Relaxed structures: SiC

In SiC, every C atom was replaced by Ge or Sn. Each began in the structure of SiC, and the atoms and the lattice relaxed within its symmetry.

SiC (I212121), relaxed in PBEsol (Quantum ESPRESSO):
{"group": "I2_12_12_1", "cell": {"a": 4.322, "b": 4.487, "c": 8.941}, "sites": [["C", "4b", 0.25, 0.4277, 0.5], ["C", "4c", 0, 0.25, 0.4035], ["Si", "4a", 0.1721, 0, 0.25], ["Si", "4c", 0, 0.25, 0.8974]]}

SiGe (I212121), relaxed in PBEsol (Quantum ESPRESSO):
{"group": "I2_12_12_1", "cell": {"a": 5.543, "b": 5.543, "c": 11.084}, "sites": [["Ge", "4b", 0.25, 0.4921, 0], ["Ge", "4c", 0, 0.25, 0.3722], ["Si", "4a", 0.2426, 0, 0.75], ["Si", "4c", 0, 0.25, 0.8723]]}

SiSn (I212121), relaxed in PBEsol (Quantum ESPRESSO):
{"group": "I2_12_12_1", "cell": {"a": 5.967, "b": 5.977, "c": 11.948}, "sites": [["Si", "4b", 0.25, 0.0319, 0], ["Si", "4c", 0, 0.25, 0.8881], ["Sn", "4a", 0.2163, 0.5, 0.75], ["Sn", "4c", 0, 0.25, 0.3851]]}
